Relaxed structures: C6H14N2Te10

A uniaxial stress strained C6H14N2Te10 along [100]. Positive strain is tensile. The atoms and the rest of the lattice relaxed, so that the only stress is the imposed one.

C6H14N2Te10 (P-1), relaxed in rVV10:
{"group": "P-1", "cell": {"a": 6.009, "b": 9.333, "c": 11.317, "alpha": 70.28, "beta": 76.62, "gamma": 76.56}, "sites": [["C", "2i", 0.3788, 0.1195, 0.062], ["C", "2i", 0.452, 0.9553, 0.1418], ["C", "2i", 0.4692, 0.8358, 0.0691], ["H", "2i", 0.196, 0.1342, 0.0515], ["H", "2i", 0.2559, 0.898, 0.6256], ["H", "2i", 0.2701, 0.1917, 0.2933], ["H", "2i", 0.2885, 0.8493, 0.0526], ["H", "2i", 0.3279, 0.9257, 0.2311], ["H", "2i", 0.3791, 0.6537, 0.5882], ["H", "2i", 0.3974, 0.1331, 0.6304], ["N", "2i", 0.4574, 0.3254, 0.8633], ["Te", "2i", 0.0905, 0.3995, 0.8216], ["Te", "2i", 0.2227, 0.8246, 0.5126], ["Te", "2i", 0.2237, 0.0847, 0.7803], ["Te", "2i", 0.3076, 0.5825, 0.3009], ["Te", "2i", 0.38, 0.3035, 0.1478]]}

C6H14N2Te10 (P-1), -0.8% uniaxial strain along [100], relaxed in rVV10:
{"group": "P-1", "cell": {"a": 5.958, "b": 9.308, "c": 11.343, "alpha": 70.45, "beta": 77.1, "gamma": 77.22}, "sites": [["C", "2i", 0.3794, 0.1191, 0.0617], ["C", "2i", 0.4527, 0.9551, 0.1413], ["C", "2i", 0.4682, 0.8356, 0.0686], ["H", "2i", 0.1955, 0.1329, 0.0508], ["H", "2i", 0.2554, 0.8968, 0.6252], ["H", "2i", 0.2699, 0.1909, 0.2923], ["H", "2i", 0.2862, 0.8484, 0.0519], ["H", "2i", 0.3282, 0.925, 0.23], ["H", "2i", 0.373, 0.653, 0.5872], ["H", "2i", 0.392, 0.1344, 0.6317], ["N", "2i", 0.459, 0.3255, 0.8641], ["Te", "2i", 0.09, 0.4022, 0.8243], ["Te", "2i", 0.2207, 0.0844, 0.7809], ["Te", "2i", 0.2215, 0.8249, 0.5112], ["Te", "2i", 0.3072, 0.5814, 0.2999], ["Te", "2i", 0.3809, 0.3035, 0.1477]]}

C6H14N2Te10 (P-1), -1.6% uniaxial strain along [100], relaxed in rVV10:
{"group": "P-1", "cell": {"a": 5.911, "b": 9.29, "c": 11.372, "alpha": 70.67, "beta": 77.54, "gamma": 77.91}, "sites": [["C", "2i", 0.3797, 0.1188, 0.0614], ["C", "2i", 0.4532, 0.9552, 0.1407], ["C", "2i", 0.4673, 0.8355, 0.0682], ["H", "2i", 0.195, 0.1315, 0.0502], ["H", "2i", 0.2539, 0.8941, 0.6256], ["H", "2i", 0.2681, 0.1909, 0.291], ["H", "2i", 0.2842, 0.8475, 0.0515], ["H", "2i", 0.3283, 0.9248, 0.2289], ["H", "2i", 0.3581, 0.6509, 0.5869], ["H", "2i", 0.385, 0.1359, 0.6333], ["N", "2i", 0.4607, 0.3252, 0.8647], ["Te", "2i", 0.0899, 0.4049, 0.8271], ["Te", "2i", 0.2178, 0.083, 0.7819], ["Te", "2i", 0.2191, 0.8256, 0.5097], ["Te", "2i", 0.3056, 0.5807, 0.2988], ["Te", "2i", 0.3813, 0.3036, 0.1476]]}

C6H14N2Te10 (P-1), -2.4% uniaxial strain along [100], relaxed in rVV10:
{"group": "P-1", "cell": {"a": 5.867, "b": 9.28, "c": 11.371, "alpha": 70.99, "beta": 77.37, "gamma": 79.2}, "sites": [["C", "2i", 0.378, 0.1186, 0.0605], ["C", "2i", 0.4511, 0.9571, 0.1409], ["C", "2i", 0.4657, 0.8359, 0.0692], ["H", "2i", 0.193, 0.1282, 0.0494], ["H", "2i", 0.2298, 0.8804, 0.6341], ["H", "2i", 0.2513, 0.6371, 0.6019], ["H", "2i", 0.2566, 0.1949, 0.2892], ["H", "2i", 0.2824, 0.8452, 0.0527], ["H", "2i", 0.3244, 0.926, 0.2293], ["H", "2i", 0.3715, 0.1418, 0.6351], ["N", "2i", 0.466, 0.3235, 0.8628], ["Te", "2i", 0.0939, 0.41, 0.8329], ["Te", "2i", 0.203, 0.8219, 0.5107], ["Te", "2i", 0.2188, 0.0731, 0.7844], ["Te", "2i", 0.2915, 0.5789, 0.2978], ["Te", "2i", 0.3768, 0.3061, 0.1459]]}

C6H14N2Te10 (P-1), -2.4% uniaxial strain along [100], other dimensions held, relaxed in rVV10:
{"group": "P-1", "cell": {"a": 5.865, "b": 9.32, "c": 11.297, "alpha": 70.38, "beta": 76.92, "gamma": 76.86}, "sites": [["C", "2i", 0.3789, 0.1196, 0.0619], ["C", "2i", 0.4516, 0.9552, 0.142], ["C", "2i", 0.4658, 0.8362, 0.069], ["H", "2i", 0.1915, 0.1358, 0.0511], ["H", "2i", 0.2567, 0.8993, 0.6245], ["H", "2i", 0.2721, 0.1909, 0.2937], ["H", "2i", 0.2806, 0.8502, 0.0524], ["H", "2i", 0.3241, 0.9264, 0.231], ["H", "2i", 0.3806, 0.6544, 0.588], ["H", "2i", 0.3921, 0.1356, 0.6303], ["N", "2i", 0.4601, 0.3252, 0.8639], ["Te", "2i", 0.0857, 0.4068, 0.8258], ["Te", "2i", 0.2167, 0.0869, 0.78], ["Te", "2i", 0.2194, 0.8249, 0.5125], ["Te", "2i", 0.3072, 0.5799, 0.3022], ["Te", "2i", 0.387, 0.302, 0.1484]]}
